Relaxed structures: Bi2SiO5

In Bi2SiO5, one Si atom in 4 was replaced by Ga, Ge or Sb. All runs used one cell of 32 atoms, in which the atoms and the lattice relaxed.

Bi2SiO5 (Cmc21), relaxed in r2SCAN+D3(BJ)-ATM:
{"group": "Cmc2_1", "cell": {"a": 15.161, "b": 5.472, "c": 5.318}, "sites": [["Bi", "8b", 0.1651, 0.2197, 0.0012], ["O", "4a", 0, 0.476, 0.2878], ["O", "8b", 0.0913, 0.1738, 0.5754], ["O", "8b", 0.2492, 0.0117, 0.2731], ["Si", "4a", 0, 0.3215, 0.5547]]}

Bi2SiO5 (Cmc21), relaxed in r2SCAN0:
{"group": "Cmc2_1", "cell": {"a": 15.189, "b": 5.447, "c": 5.314}, "sites": [["Bi", "8b", 0.1654, 0.2171, 0.992], ["O", "4a", 0, 0.4802, 0.2956], ["O", "8b", 0.0904, 0.1727, 0.5789], ["O", "8b", 0.2468, 0.0189, 0.2729], ["Si", "4a", 0, 0.3223, 0.5589]]}

Ga substituting for Si in Bi2SiO5 (Cmc21), 1 in 4, spin-polarized, relaxed in HSE06:
32
Lattice="-0.0493 5.6 5.5301 0.0279 -5.4746 5.4011 7.7072 -2.8221 -0.0476" pbc="T T T"
O 6.29 -1.852 0.408
O 3.776 -0.167 1.448
O 3.905 -2.95 1.482
Bi 5.159 -1.574 2.525
Bi 2.481 1.089 2.583
Si 7.711 -4.585 3.043
O 1.398 -0.957 3.172
O 6.379 -3.704 3.277
O 3.812 -5.288 4.151
O 0.066 -2.953 4.248
O 3.986 -2.563 4.193
O 3.778 0.144 4.175
O 0.014 2.683 4.533
Bi 5.2 -3.903 5.324
Bi 2.66 -1.278 5.34
Bi 5.087 1.59 5.27
Bi 2.458 4.405 5.355
Si 7.719 -6.523 5.682
O 1.356 -4.592 5.895
Si 7.666 -0.894 5.913
O 6.359 -1.841 6.04
O 1.357 1.118 6.198
O 3.871 -2.828 6.852
O 0.041 -2.542 6.882
O 3.794 -0.108 6.873
O 7.554 0.234 7.126
Bi 2.603 1.141 8.015
Bi 5.165 -1.618 8.075
Ga 7.681 -4.456 8.422
O 6.085 -3.618 8.616
O 1.493 -0.646 8.705
O 3.821 -2.524 9.658

Ga substituting for Si in Bi2SiO5 (Cmc21), 1 in 4, spin-polarized, relaxed in PBEsol:
32
Lattice="-0.0154 5.5 5.3662 0.0091 -5.4778 5.3433 7.6067 -2.7614 -0.0101" pbc="T T T"
O 3.829 -2.827 1.47
O 3.803 -0.07 1.475
Bi 5.08 -1.523 2.677
Bi 2.48 1.179 2.683
Si 0.01 -1.781 2.956
O 1.403 -0.979 3.137
O 6.247 -3.73 3.227
O 0.071 -3.117 3.974
O 3.806 0.05 4.135
O 3.846 -5.392 4.16
O 3.823 -2.66 4.152
O 0.008 2.401 4.184
O 3.711 2.803 4.159
Bi 5.079 1.547 5.304
Bi 2.462 4.303 5.338
Bi 5.117 -3.953 5.397
Bi 2.544 -1.242 5.394
Si 0.013 -3.72 5.543
O 6.218 -7.282 5.713
Si 7.59 -0.968 5.692
O 1.388 -4.548 5.796
O 6.221 -1.813 5.927
O 1.377 0.996 5.98
O 0.006 -2.406 6.538
O 3.747 -2.779 6.806
O 3.827 -0.044 6.804
O 7.539 0.317 6.776
Bi 2.548 1.19 8.032
Bi 5.089 -1.565 8.061
Ga 7.595 -4.456 8.246
O 5.981 -3.67 8.478
O 1.558 -0.824 8.518

Ga substituting for Si in Bi2SiO5 (Cmc21), 1 in 4, spin-polarized, relaxed in r2SCAN:
32
Lattice="-0.0375 5.5516 5.4479 0.0205 -5.476 5.3702 7.661 -2.797 -0.0315" pbc="T T T"
O 3.872 -2.89 1.48
O 3.778 -0.123 1.463
Bi 5.112 -1.536 2.617
Bi 2.469 1.127 2.642
Si 0.009 -1.768 3.019
O 1.399 -0.958 3.126
O 6.322 -3.723 3.255
O 0.1 -3.023 4.112
O 3.796 0.082 4.149
O 3.822 -5.344 4.156
O 3.901 -2.624 4.165
O 3.756 2.877 4.21
O 0.024 2.559 4.365
Bi 5.097 1.571 5.285
Bi 5.165 -3.939 5.361
Bi 2.609 -1.279 5.374
Bi 2.443 4.35 5.357
Si 0.017 -3.714 5.627
O 6.272 -7.303 5.728
O 1.37 -4.581 5.843
Si 7.626 -0.929 5.8
O 6.291 -1.829 5.963
O 1.36 1.068 6.104
O 0.031 -2.492 6.717
O 3.813 -2.801 6.823
O 3.801 -0.08 6.841
O 7.534 0.267 6.952
Bi 2.577 1.164 8.017
Bi 5.133 -1.593 8.072
Ga 7.637 -4.459 8.321
O 6.032 -3.653 8.527
O 1.509 -0.713 8.607

Ge substituting for Si in Bi2SiO5 (Cmc21), 1 in 4, relaxed in HSE06:
32
Lattice="0.0012 5.5089 5.4073 -0.0017 -5.4999 5.398 7.707 -2.7502 -0.0027" pbc="T T T"
O 6.337 -1.833 0.447
O 3.914 -2.849 1.456
O 3.824 -0.098 1.464
Bi 5.164 -1.573 2.603
Bi 2.583 1.199 2.616
Si 7.705 -4.538 3.045
O 6.336 -3.696 3.185
O 1.377 -0.968 3.184
O 3.823 -5.373 4.165
O 3.932 -2.604 4.16
O 3.789 0.132 4.155
O 7.691 -5.685 4.252
O 0.012 2.549 4.352
Bi 5.152 -3.914 5.323
Bi 2.563 -1.181 5.307
Bi 5.121 1.575 5.318
Bi 2.572 4.352 5.338
Si 0.003 -3.757 5.69
O 1.385 -4.572 5.82
Si 7.702 -0.984 5.799
O 6.324 -1.809 5.931
O 1.364 0.928 5.953
O 3.877 -2.843 6.851
O 0.014 -2.61 6.889
O 3.803 -0.087 6.85
O 7.697 0.154 7.014
Bi 5.108 -1.535 8.025
Bi 2.57 1.206 8.022
Ge 0 -1.75 8.43
O 6.207 -3.671 8.561
O 1.488 -0.899 8.58
O 3.865 -2.636 9.556

Ge substituting for Si in Bi2SiO5 (Cmc21), 1 in 4, relaxed in PBEsol:
32
Lattice="0.001 5.4855 5.3436 -0.0007 -5.4854 5.3434 7.6457 -2.7416 0.0002" pbc="T T T"
O 6.258 -1.803 0.429
O 3.834 -2.78 1.465
O 3.838 -0.042 1.467
Bi 5.124 -1.528 2.684
Bi 2.548 1.219 2.685
Si 7.644 -4.518 2.95
O 6.258 -3.702 3.136
O 1.398 -0.981 3.125
O 7.634 -5.771 4.063
O 3.834 -5.419 4.145
O 3.847 -2.667 4.136
O 3.817 0.061 4.13
O 0.012 2.408 4.147
O 3.793 2.792 4.138
Bi 5.123 -3.937 5.37
Bi 2.53 -1.206 5.357
Bi 5.098 1.535 5.359
Bi 2.54 4.293 5.372
Si 0.003 -3.745 5.57
Si 7.642 -0.998 5.672
O 1.402 -4.537 5.75
O 6.246 -1.796 5.851
O 1.384 0.933 5.87
O 0.014 -2.473 6.653
O 3.799 -2.78 6.803
O 3.823 -0.031 6.802
O 7.636 0.248 6.789
Bi 5.078 -1.501 8.038
Bi 2.548 1.242 8.041
Ge 0.001 -1.744 8.283
O 6.116 -3.699 8.453
O 1.518 -0.936 8.472

Ge substituting for Si in Bi2SiO5 (Cmc21), 1 in 4, relaxed in r2SCAN:
32
Lattice="0.0008 5.5013 5.376 -0.0009 -5.4968 5.3714 7.6745 -2.7483 -0.0013" pbc="T T T"
O 3.879 -2.817 1.467
O 3.824 -0.069 1.471
Bi 5.147 -1.552 2.656
Bi 2.559 1.21 2.665
Si 7.672 -4.527 2.99
O 6.296 -3.699 3.141
O 1.386 -0.972 3.136
O 3.797 0.096 4.149
O 7.66 -5.707 4.167
O 3.824 -5.401 4.16
O 3.894 -2.638 4.155
O 3.833 2.829 4.154
O 0.013 2.502 4.26
Bi 2.542 -1.196 5.346
Bi 5.115 1.555 5.349
Bi 5.14 -3.929 5.361
Bi 2.548 4.326 5.365
Si 0.002 -3.755 5.62
Si 7.671 -0.992 5.731
O 6.295 -7.317 5.785
O 1.391 -4.56 5.76
O 6.286 -1.804 5.875
O 1.373 0.932 5.897
O 3.841 -2.814 6.833
O 0.014 -2.573 6.786
O 3.808 -0.06 6.833
O 7.664 0.182 6.911
Bi 5.095 -1.517 8.045
Bi 2.555 1.228 8.043
Ge 0.001 -1.749 8.352
O 6.161 -3.692 8.49
O 1.503 -0.922 8.509

Ge substituting for Si in Bi2SiO5 (Cmc21), 1 in 4, relaxed in r2SCAN0:
32
Lattice="0.0007 5.4599 5.3584 -0.0015 -5.4491 5.3473 7.6573 -2.7257 -0.0034" pbc="T T T"
O 3.907 -2.827 1.464
O 3.781 -0.097 1.47
Bi 5.144 -1.56 2.616
Bi 2.551 1.186 2.629
Si 7.655 -4.481 2.983
O 6.29 -3.649 3.12
O 1.373 -0.944 3.119
O 3.782 -5.321 4.146
O 3.923 -2.578 4.144
O 3.748 0.134 4.141
O 3.86 2.843 4.143
O 7.641 -5.621 4.183
O 0.009 2.519 4.28
Bi 5.123 -3.885 5.317
Bi 2.54 -1.175 5.3
Bi 5.102 1.557 5.301
Bi 2.544 4.306 5.322
Si 0.001 -3.724 5.606
O 1.379 -4.532 5.731
Si 7.653 -0.982 5.718
O 6.289 -7.269 5.753
O 6.281 -1.799 5.853
O 1.361 0.916 5.873
O 3.868 -2.817 6.808
O 0.011 -2.589 6.802
O 3.763 -0.09 6.81
O 7.648 0.157 6.916
Bi 5.087 -1.514 7.988
Bi 2.544 1.203 7.984
Ge -0.001 -1.732 8.327
O 6.164 -3.638 8.458
O 1.482 -0.893 8.476

Sb substituting for Si in Bi2SiO5 (Cmc21), 1 in 4, spin-polarized, relaxed in HSE06:
32
Lattice="0.0033 5.5502 5.6791 -0.0021 -5.5449 5.6771 7.6789 -2.7701 0.0005" pbc="T T T"
O 6.323 -1.799 0.56
O 3.798 -0.17 1.557
Bi 5.099 -1.61 2.618
Bi 2.623 1.192 2.647
Si 0.003 -1.906 3.322
O 6.329 -3.804 3.49
O 1.362 -1.055 3.491
O 3.769 0.193 4.342
O 7.664 -5.937 4.398
O 3.803 -5.358 4.383
O 3.949 -2.557 4.353
O 0.017 2.888 5.047
Bi 5.136 -3.926 5.461
Bi 2.574 -1.171 5.463
Bi 5.079 1.629 5.48
Bi 2.564 4.427 5.487
Si 0.005 -3.76 5.93
O 1.37 -4.572 6.22
O 6.302 -1.798 6.33
Si 7.674 -0.951 6.288
O 1.355 0.95 6.342
O 0.015 -2.326 6.793
O 3.843 -2.917 7.209
O 3.821 -0.115 7.174
O 3.906 2.634 7.191
O 7.675 0.079 7.576
Bi 5.074 -1.584 8.315
Bi 2.58 1.168 8.307
Sb 0.001 -2.059 8.801
O 6.163 -3.721 9.012
O 1.498 -0.918 9.034
O 3.829 -2.612 10.036

Sb substituting for Si in Bi2SiO5 (Cmc21), 1 in 4, spin-polarized, relaxed in PBEsol:
32
Lattice="0.0039 5.4606 5.5595 -0.0037 -5.5157 5.6165 7.599 -2.7388 0.0145" pbc="T T T"
O 6.226 -1.777 0.499
O 3.809 -2.798 1.508
O 3.803 -0.092 1.531
Bi 5.023 -1.546 2.749
Bi 2.599 1.208 2.752
Si 0.003 -1.878 3.237
O 1.381 -1.055 3.449
O 6.24 -3.767 3.49
O 7.595 -6.009 4.187
O 3.805 -5.427 4.343
O 3.833 -2.655 4.305
O 3.83 0.054 4.262
O 3.737 2.767 4.276
O 7.561 -0.003 4.835
Bi 5.092 -3.94 5.546
Bi 2.528 -1.197 5.531
Bi 5.081 1.563 5.506
Bi 2.504 4.32 5.491
Si 0.004 -3.781 5.75
O 1.379 -4.564 6.096
Si 7.591 -1.002 6.139
O 6.218 -1.858 6.249
O 1.383 0.91 6.213
O 0.019 -2.265 6.498
O 3.722 -2.831 7.122
O 3.869 -0.048 7.065
O 7.579 0.167 7.315
Bi 5.022 -1.566 8.328
Bi 2.574 1.178 8.304
Sb 0.002 -2.075 8.554
O 6.053 -3.73 8.827
O 1.522 -0.956 8.853

Sb substituting for Si in Bi2SiO5 (Cmc21), 1 in 4, spin-polarized, relaxed in r2SCAN:
32
Lattice="0.0062 5.4797 5.5829 0.0005 -5.5395 5.6444 7.6445 -2.7509 0.02" pbc="T T T"
O 6.274 -1.793 0.496
O 3.867 -2.852 1.536
O 3.792 -0.125 1.561
Bi 5.049 -1.564 2.731
Bi 2.637 1.218 2.759
Si 0.003 -1.894 3.255
O 6.291 -3.791 3.487
O 1.372 -1.07 3.468
O 7.625 -5.988 4.259
O 3.9 -2.625 4.339
O 3.811 0.091 4.299
O 3.792 2.808 4.297
O 3.799 -5.408 4.377
O 7.647 0.014 4.893
Bi 5.132 -3.943 5.525
Bi 2.542 -1.199 5.516
Bi 5.11 1.596 5.508
Bi 2.51 4.378 5.492
Si 0.002 -3.796 5.788
O 1.372 -4.59 6.096
Si 7.645 -0.999 6.177
O 1.375 0.905 6.241
O 6.273 -1.847 6.265
O 0.021 -2.323 6.595
O 3.851 -0.098 7.113
O 3.795 -2.885 7.167
O 7.642 0.121 7.388
Bi 5.059 -1.585 8.331
Bi 2.581 1.154 8.303
Sb 0.007 -2.099 8.626
O 6.125 -3.751 8.889
O 1.516 -0.973 8.897

Sb substituting for Si in Bi2SiO5 (Cmc21), 1 in 4, spin-polarized, relaxed in r2SCAN+D3(BJ)-ATM:
32
Lattice="0.0039 5.4496 5.5473 -0.0012 -5.5121 5.6115 7.6085 -2.737 0.018" pbc="T T T"
O 3.846 -2.824 1.533
O 3.777 -0.117 1.554
Bi 5.03 -1.551 2.751
Bi 2.608 1.206 2.762
Si 0.004 -1.873 3.217
O 1.373 -1.054 3.432
O 6.256 -3.765 3.467
O 7.6 -5.974 4.192
O 3.871 -2.629 4.32
O 3.805 0.074 4.277
O 3.769 2.78 4.285
O 3.783 -5.4 4.357
O 7.6 -0.018 4.82
Bi 5.107 -3.931 5.53
Bi 2.528 -1.197 5.516
Bi 5.096 1.575 5.502
Bi 2.496 4.332 5.484
Si 0.002 -3.776 5.73
O 6.238 -7.29 6.084
O 1.371 -4.56 6.058
Si 7.603 -1.003 6.121
O 6.234 -1.85 6.221
O 1.371 0.897 6.2
O 0.014 -2.288 6.511
O 3.76 -2.858 7.132
O 3.841 -0.083 7.075
O 7.593 0.148 7.303
Bi 5.033 -1.574 8.314
Bi 2.565 1.156 8.285
Sb 0.004 -2.089 8.543
O 6.084 -3.738 8.816
O 1.514 -0.972 8.828

Sb substituting for Si in Bi2SiO5 (Cmc21), 1 in 4, spin-polarized, relaxed in r2SCAN0:
32
Lattice="0.0057 5.4572 5.5786 -0.0016 -5.4933 5.617 7.6293 -2.7326 0.0125" pbc="T T T"
O 6.271 -1.784 0.5
O 3.898 -2.877 1.534
O 3.752 -0.166 1.568
Bi 5.056 -1.579 2.672
Bi 2.623 1.193 2.704
Si 0.003 -1.868 3.241
O 6.281 -3.747 3.446
O 1.357 -1.032 3.441
O 7.613 -5.895 4.278
O 3.935 -2.551 4.326
O 3.751 0.153 4.3
O 3.755 -5.316 4.365
O 0.009 2.764 4.879
Bi 5.118 -3.897 5.46
Bi 2.539 -1.171 5.454
Bi 5.088 1.606 5.457
Bi 2.515 4.367 5.456
Si 0.002 -3.75 5.791
O 1.361 -4.551 6.088
O 6.263 -1.822 6.241
Si 7.628 -0.979 6.162
O 1.358 0.898 6.229
O 0.015 -2.308 6.63
O 3.832 -2.898 7.148
O 3.79 -0.133 7.103
O 7.632 0.106 7.392
Bi 2.56 1.139 8.246
Bi 5.052 -1.576 8.268
Sb 0.005 -2.067 8.624
O 6.127 -3.705 8.872
O 1.494 -0.941 8.884
O 3.819 -2.641 9.918
